Relaxed structures: Fe5Co4Ge

Films of Fe5Co4Ge with (100) faces were cut to different thicknesses. Each has the bulk's composition, and bare surfaces. Indices refer to the conventional cell of the ordered crystal (C2/m). The in-plane lattice was held at the bulk's, and all atoms relaxed.

Fe5Co4Ge (C2/m), spin-polarized, relaxed in PBEsol:
{"group": "C2/m", "cell": {"a": 11.932, "b": 3.967, "c": 4.879, "beta": 105.86}, "sites": [["Co", "4i", 0.1016, 0.5, 0.4015], ["Co", "4i", 0.2024, 0, 0.8025], ["Fe", "2a", 0, 0, 0], ["Fe", "4i", 0.1004, 0.5, 0.902], ["Fe", "4i", 0.1995, 0, 0.3], ["Ge", "2c", 0, 0, 0.5]]}

The (100) surface of Fe5Co4Ge (C2/m), 5.7 Å film, spin-polarized, relaxed in r2SCAN:
10
Lattice="4.0135 0 0 0 4.9576 0 0 0 17.6457" pbc="T T F"
Co 2.007 0 6.608
Fe 2.007 2.438 6.566
Fe 0 0.82 7.62
Co 0 3.277 7.613
Fe 2.007 1.658 8.823
Ge 2.007 4.137 8.823
Co 0 0.038 10.032
Fe 0 2.496 10.026
Co 2.007 3.315 11.038
Fe 2.007 0.878 11.08

The (100) surface of Fe5Co4Ge (C2/m), 5.7 Å film, spin-polarized, relaxed in PBEsol:
10
Lattice="3.9671 0 0 0 4.8785 0 0 0 17.6457" pbc="T T F"
Fe 1.984 2.359 6.577
Co 1.984 4.845 6.673
Fe 0 0.83 7.609
Co 0 3.223 7.624
Fe 1.984 1.631 8.823
Ge 1.984 4.071 8.823
Co 0 0.04 10.022
Fe 0 2.433 10.037
Co 1.984 3.296 10.973
Fe 1.984 0.903 11.068

The (100) surface of Fe5Co4Ge (C2/m), 11.5 Å film, spin-polarized, relaxed in r2SCAN:
20
Lattice="4.0135 0 0 0 4.9576 0 0 0 23.3844" pbc="T T F"
Fe 2.007 2.404 6.527
Co 2.007 4.912 6.572
Fe 0 0.815 7.568
Co 0 3.276 7.572
Fe 2.007 1.655 8.78
Ge 2.007 4.126 8.833
Fe 0 2.51 9.931
Co 0 0.043 9.976
Fe 2.007 0.828 11.108
Co 2.007 3.297 11.155
Co 0 1.677 12.229
Fe 0 4.145 12.276
Co 2.007 4.931 13.408
Fe 2.007 2.464 13.453
Ge 0 0.847 14.551
Fe 0 3.319 14.605
Co 2.007 1.698 15.812
Fe 2.007 4.158 15.816
Co 0 0.061 16.812
Fe 0 2.569 16.857

The (100) surface of Fe5Co4Ge (C2/m), 11.5 Å film, spin-polarized, relaxed in PBEsol:
20
Lattice="3.9671 0 0 0 4.8785 0 0 0 23.3844" pbc="T T F"
Fe 1.984 2.351 6.59
Co 1.984 4.83 6.729
Fe 0 0.85 7.587
Co 0 3.244 7.64
Fe 1.984 1.628 8.833
Ge 1.984 4.053 8.89
Fe 0 2.454 9.938
Co 0 0.032 10.001
Fe 1.984 0.826 11.114
Co 1.984 3.249 11.169
Co 0 1.645 12.215
Fe 0 4.069 12.27
Fe 1.984 2.44 13.446
Co 1.984 4.863 13.384
Ge 0 0.841 14.494
Fe 0 3.266 14.551
Co 1.984 1.65 15.745
Fe 1.984 4.044 15.797
Co 0 0.064 16.656
Fe 0 2.543 16.795

The (100) surface of Fe5Co4Ge (C2/m), 17.2 Å film, spin-polarized, relaxed in r2SCAN:
30
Lattice="4.0135 0 0 0 4.9576 0 0 0 29.123" pbc="T T F"
Fe 2.007 2.414 6.5
Co 2.007 4.922 6.536
Fe 0 0.82 7.536
Co 0 3.284 7.545
Fe 2.007 1.66 8.746
Ge 2.007 4.132 8.794
Co 0 0.043 9.942
Fe 0 2.51 9.901
Fe 2.007 0.826 11.07
Co 2.007 3.298 11.119
Co 0 1.672 12.199
Fe 0 4.145 12.248
Fe 2.007 2.465 13.399
Co 2.007 4.943 13.37
Ge 0 0.837 14.561
Fe 0 3.316 14.561
Fe 2.007 4.166 15.724
Co 2.007 1.688 15.753
Co 0 0.001 16.924
Fe 0 2.486 16.875
Co 2.007 3.333 18.004
Fe 2.007 0.847 18.053
Co 0 1.63 19.181
Fe 0 4.121 19.222
Ge 2.007 2.499 20.329
Fe 2.007 0.013 20.377
Fe 0 0.854 21.587
Co 0 3.347 21.578
Co 2.007 1.71 22.587
Fe 2.007 4.218 22.623

The (100) surface of Fe5Co4Ge (C2/m), 17.2 Å film, spin-polarized, relaxed in PBEsol:
30
Lattice="3.9671 0 0 0 4.8785 0 0 0 29.123" pbc="T T F"
Fe 1.984 2.353 6.587
Co 1.984 4.838 6.724
Fe 0 0.852 7.589
Co 0 3.243 7.64
Fe 1.984 1.632 8.835
Ge 1.984 4.057 8.886
Fe 0 2.456 9.946
Co 0 0.035 10.002
Fe 1.984 0.828 11.114
Co 1.984 3.257 11.168
Co 0 1.644 12.24
Fe 0 4.076 12.273
Co 1.984 0.014 13.395
Fe 1.984 2.456 13.416
Ge 0 0.823 14.561
Fe 0 3.263 14.561
Co 1.984 1.633 15.728
Fe 1.984 4.069 15.707
Fe 0 2.449 16.85
Co 0 0.003 16.883
Fe 1.984 0.819 18.009
Co 1.984 3.268 17.955
Co 0 1.612 19.121
Fe 0 4.069 19.177
Ge 1.984 2.469 20.237
Fe 1.984 0.015 20.288
Fe 0 0.795 21.534
Co 0 3.282 21.483
Co 1.984 1.688 22.399
Fe 1.984 4.172 22.536

The (100) surface of Fe5Co4Ge (C2/m), 23.0 Å film, spin-polarized, relaxed in r2SCAN:
40
Lattice="4.0135 0 0 0 4.9576 0 0 0 34.8616" pbc="T T F"
Fe 2.007 2.408 6.465
Co 2.007 4.915 6.508
Fe 0 0.817 7.504
Co 0 3.28 7.51
Fe 2.007 1.657 8.712
Ge 2.007 4.128 8.763
Co 0 0.042 9.91
Fe 0 2.509 9.868
Fe 2.007 0.825 11.038
Co 2.007 3.298 11.086
Co 0 1.674 12.166
Fe 0 4.145 12.215
Co 2.007 4.944 13.339
Fe 2.007 2.466 13.365
Ge 0 0.839 14.524
Fe 0 3.317 14.528
Co 2.007 1.687 15.718
Fe 2.007 4.165 15.694
Fe 0 2.482 16.838
Co 0 0.001 16.888
Fe 2.007 0.849 18.024
Co 2.007 3.331 17.974
Co 0 1.644 19.143
Fe 0 4.124 19.167
Fe 2.007 0.014 20.333
Ge 2.007 2.493 20.337
Fe 0 0.865 21.496
Co 0 3.345 21.522
Fe 2.007 4.144 22.647
Co 2.007 1.658 22.695
Co 0 0.034 23.775
Fe 0 2.506 23.824
Fe 2.007 0.823 24.993
Co 2.007 3.289 24.952
Fe 0 1.675 26.15
Ge 0 4.161 26.098
Co 2.007 0.051 27.351
Fe 2.007 2.514 27.358
Fe 0 0.923 28.397
Co 0 3.374 28.354

The (100) surface of Fe5Co4Ge (C2/m), 23.0 Å film, spin-polarized, relaxed in PBEsol:
40
Lattice="3.9671 0 0 0 4.8785 0 0 0 34.8616" pbc="T T F"
Fe 1.984 2.353 6.586
Co 1.984 4.838 6.723
Fe 0 0.853 7.588
Co 0 3.244 7.64
Fe 1.984 1.633 8.835
Ge 1.984 4.057 8.885
Fe 0 2.456 9.945
Co 0 0.034 10.001
Fe 1.984 0.827 11.114
Co 1.984 3.255 11.168
Co 0 1.644 12.239
Fe 0 4.076 12.273
Co 1.984 0.012 13.395
Fe 1.984 2.457 13.417
Ge 0 0.824 14.559
Fe 0 3.263 14.563
Co 1.984 1.635 15.729
Fe 1.984 4.069 15.716
Co 0 0.01 16.883
Fe 0 2.451 16.851
Fe 1.984 0.827 18.01
Co 1.984 3.269 17.978
Co 0 1.643 19.133
Fe 0 4.088 19.146
Fe 1.984 0.015 20.298
Ge 1.984 2.454 20.303
Fe 0 0.822 21.445
Co 0 3.266 21.467
Co 1.984 1.634 22.623
Fe 1.984 4.081 22.589
Co 0 0.023 23.693
Fe 0 2.451 23.748
Fe 1.984 0.823 24.916
Co 1.984 3.244 24.86
Fe 0 1.646 26.027
Ge 0 4.1 25.976
Co 1.984 0.034 27.221
Fe 1.984 2.426 27.274
Co 0 3.319 28.139
Fe 0 0.925 28.276
